Zr2TiMoSi4 (Pm)

The starting structure is that of TiSi (Pnma), with 1/2 of the Ti replaced by Zr and 1/4 of the Ti replaced by Mo in one ordered arrangement.

r2SCAN: meta-GGA DFT (VASP), gave the structure
PBEsol: plane-wave DFT (GPAW), relaxed for itself
MACE-MPA-0: machine-learned potential, relaxed for itself
rev-vdW-DF2: plane-wave DFT (VASP), at the r2SCAN geometry

Computing times, on virtual CPUs of a shared Intel Xeon server
Method | k-points | One run
r2SCAN (VASP) | 7×9×5 | not given
r2SCAN (GPAW) | 7×9×5 | 5.5 min on 8 CPUs
PBEsol (GPAW) | 7×9×5 | 2.9 min on 4 CPUs
rev-vdW-DF2 (VASP) | 7×9×5 | not given
LAK (VASP) | 7×9×5 | not given
MACE-MPA-0 | n/a | under 1 s on 1 CPU
One run is the wall time to compute the 8-atom cell from scratch, at fixed geometry with those k-points, plus any analysis of its bands, orbitals and charges, which differs between methods.

The density of states is a broadened average over interpolated bands, and can be 20% or more from the value at the Fermi level itself.

Monoclinic, Pm (No. 6), with a = 5.134 Å, b = 3.726 Å, c = 6.694 Å, β = 92.0°
Si 1b (0.866, 1/2, 0.449), 1a (0.135, 0, 0.548), 1a (0.348, 0, 0.037), 1b (0.647, 1/2, 0.967)
Ti 1b (0.132, 1/2, 0.822)
Zr 1b (0.369, 1/2, 0.323), 1a (0.629, 0, 0.678)
Mo 1a (0.874, 0, 0.176)

Property | r2SCAN | PBEsol | MACE-MPA-0 | rev-vdW-DF2
Formation energy (eV/atom) | −0.692 | −0.752 | −0.710 | n/a
Volume per atom (Å³) | 16.00 | 15.73 | 16.06 | n/a
Bulk modulus (GPa) | n/a | n/a | 155 | n/a
Density of states at E_F (states/eV per atom) | 0.50 | 0.58 | n/a | 0.58

It has no band gap in r2SCAN, and the states at the Fermi level are mainly Mo d, Ti d and Zr d.

At 0 K, MACE-MPA-0 finds no imaginary vibration in a supercell of 64 atoms.